Relaxed structures: BaSnO3

In BaSnO3, one O atom in 18 (site 2 of 2) was replaced by N or Cl. All runs used one cell of 30 atoms, in which the atoms and the lattice relaxed.

BaSnO3 (I4/mcm), relaxed in PBEsol (VASP):
{"group": "I4/mcm", "cell": {"a": 5.833, "c": 8.25}, "sites": [["Ba", "4b", 0, 0.5, 0.25], ["O", "4a", 0, 0, 0.25], ["O", "8h", 0.2465, 0.2535, 0], ["Sn", "4c", 0, 0, 0]]}

BaSnO3 (I4/mcm), relaxed in r2SCAN (VASP):
{"group": "I4/mcm", "cell": {"a": 5.848, "c": 8.271}, "sites": [["Ba", "4b", 0, 0.5, 0.25], ["O", "4a", 0, 0, 0.25], ["O", "8h", 0.2499, 0.2501, 0], ["Sn", "4c", 0, 0, 0]]}

N substituting for O (site 2 of 2) in BaSnO3 (I4/mcm), 1 in 18, spin-polarized, relaxed in PBEsol (VASP):
{"group": "Fmm2", "cell": {"a": 8.261, "b": 24.829, "c": 8.268}, "sites": [["Ba", "8c", 0, 0.0844, 0.5011], ["Ba", "8c", 0, 0.0845, 0.9986], ["Ba", "8c", 0, 0.25, 0.4998], ["N", "4a", 0, 0, 0.2457], ["O", "4a", 0, 0, 0.7561], ["O", "8b", 0.25, 0.25, 0.25], ["O", "8c", 0, 0.166, 0.2563], ["O", "8c", 0, 0.1682, 0.7434], ["O", "8d", 0.2444, 0, 0.5], ["O", "16e", 0.2435, 0.1669, 0.9999], ["O", "16e", 0.2438, 0.084, 0.75], ["Sn", "8d", 0.2481, 0, 0.75], ["Sn", "16e", 0.2497, 0.167, 0.7499]]}

Cl substituting for O (site 2 of 2) in BaSnO3 (I4/mcm), 1 in 18, relaxed in PBEsol (VASP):
{"group": "Fmm2", "cell": {"a": 8.605, "b": 25.071, "c": 8.259}, "sites": [["Ba", "8c", 0, 0.0877, 0.0038], ["Ba", "8c", 0, 0.0956, 0.5092], ["Ba", "8c", 0, 0.2488, 0.0028], ["Cl", "4a", 0, 0, 0.2958], ["O", "4a", 0, 0, 0.6741], ["O", "8b", 0.25, 0.25, 0.2517], ["O", "8c", 0, 0.1659, 0.2441], ["O", "8c", 0, 0.1688, 0.7613], ["O", "8d", 0.1978, 0, 0.9958], ["O", "16e", 0.2389, 0.0838, 0.7477], ["O", "16e", 0.2406, 0.168, 0.5022], ["Sn", "8d", 0.2211, 0, 0.7412], ["Sn", "16e", 0.2495, 0.1677, 0.7526]]}

Cl substituting for O (site 2 of 2) in BaSnO3 (I4/mcm), 1 in 18, relaxed in r2SCAN (VASP):
{"group": "Fmm2", "cell": {"a": 8.651, "b": 25.112, "c": 8.285}, "sites": [["Ba", "8c", 0, 0.0878, 0.0023], ["Ba", "8c", 0, 0.0949, 0.5088], ["Ba", "8c", 0, 0.249, 0.0022], ["Cl", "4a", 0, 0, 0.2906], ["O", "4a", 0, 0, 0.6855], ["O", "8b", 0.25, 0.25, 0.2515], ["O", "8c", 0, 0.1661, 0.2467], ["O", "8c", 0, 0.1689, 0.7578], ["O", "8d", 0.2048, 0, 0.9962], ["O", "16e", 0.2395, 0.084, 0.7481], ["O", "16e", 0.2442, 0.1678, 0.5018], ["Sn", "8d", 0.2219, 0, 0.7422], ["Sn", "16e", 0.2495, 0.1677, 0.7522]]}
